Relaxed structures: Si3CGe2

In strained Si3CGe2, one C atom in 4 was replaced by B, N or P. All runs used one cell of 24 atoms, in which the atoms and the lattice normal to the strained plane relaxed.

Si3CGe2 (P3m1), under +2.25% of biaxial strain in the (0001) plane (on the ordered crystal's own axes), relaxed in PBEsol (VASP):
{"group": "P3m1", "cell": {"a": 3.724, "c": 8.994}, "sites": [["C", "1c", "2/3", "1/3", 0.0884], ["Ge", "1a", 0, 0, 0.7649], ["Ge", "1b", "1/3", "2/3", 0.4017], ["Si", "1a", 0, 0, 0.0296], ["Si", "1b", "1/3", "2/3", 0.6657], ["Si", "1c", "2/3", "1/3", 0.2996]]}

B substituting for C in Si3CGe2 (P3m1), under +2.25% of biaxial strain in the (0001) plane (on the ordered crystal's own axes), 1 in 4, relaxed in PBEsol (VASP):
{"group": "P3m1", "cell": {"a": 7.449, "c": 9.08}, "sites": [["B", "1a", 0, 0, 0.9148], ["C", "3d", 0.0063, 0.5031, 0.9127], ["Ge", "1b", "1/3", "2/3", 0.6016], ["Ge", "1c", "2/3", "1/3", 0.2326], ["Ge", "3d", 0.1695, 0.339, 0.2343], ["Ge", "3d", 0.3351, 0.1675, 0.5938], ["Si", "1a", 0, 0, 0.6957], ["Si", "1b", "1/3", "2/3", 0.3426], ["Si", "1c", "2/3", "1/3", 0.9711], ["Si", "3d", 0.1691, 0.3383, 0.9703], ["Si", "3d", 0.3333, 0.1666, 0.3322], ["Si", "3d", 0.5003, 0.0006, 0.7039]]}

N substituting for C in Si3CGe2 (P3m1), under +2.25% of biaxial strain in the (0001) plane (on the ordered crystal's own axes), 1 in 4, relaxed in PBEsol (VASP):
24
Lattice="-3.7244 6.4508 0.0689 -3.7244 -6.4508 0 -0.0829 0.0479 9.0117" pbc="T T T"
Ge -7.46 0.003 2.128
Ge -3.785 0.008 2.195
Ge -5.579 3.218 2.157
Ge -1.902 3.269 2.195
Si -3.733 -4.292 2.963
Si -1.877 -1.077 2.963
Si -3.735 2.153 3.13
Si -5.642 -1.047 3.164
Ge -3.759 -4.231 5.322
Ge -1.942 -1.084 5.322
Ge -5.691 -1.018 5.505
Ge -3.681 2.122 5.551
Si -3.806 -2.107 6.359
Si -1.753 1.009 6.425
Si -5.657 1.146 6.402
Si -3.824 4.321 6.402
N -1.408 0.81 8.051
C -3.789 -2.116 8.237
C -5.763 1.111 8.279
C -3.846 4.43 8.279
Si -1.986 -3.157 8.715
Si -7.491 0.021 8.739
Si -5.74 -2.336 8.975
Si -4.574 -0.317 8.975

P substituting for C in Si3CGe2 (P3m1), under +2.25% of biaxial strain in the (0001) plane (on the ordered crystal's own axes), 1 in 4, relaxed in PBEsol (VASP):
{"group": "P3m1", "cell": {"a": 7.449, "c": 9.035}, "sites": [["C", "3d", 0.0346, 0.5173, 0.9153], ["Ge", "1b", "1/3", "2/3", 0.5984], ["Ge", "1c", "2/3", "1/3", 0.2162], ["Ge", "3d", 0.1684, 0.3367, 0.2406], ["Ge", "3d", 0.3464, 0.1732, 0.5968], ["P", "1a", 0, 0, 0.9167], ["Si", "1a", 0, 0, 0.6678], ["Si", "1b", "1/3", "2/3", 0.3425], ["Si", "1c", "2/3", "1/3", 0.9504], ["Si", "3d", 0.006, 0.503, 0.7065], ["Si", "3d", 0.1931, 0.3863, 0.9793], ["Si", "3d", 0.3425, 0.1713, 0.3308]]}
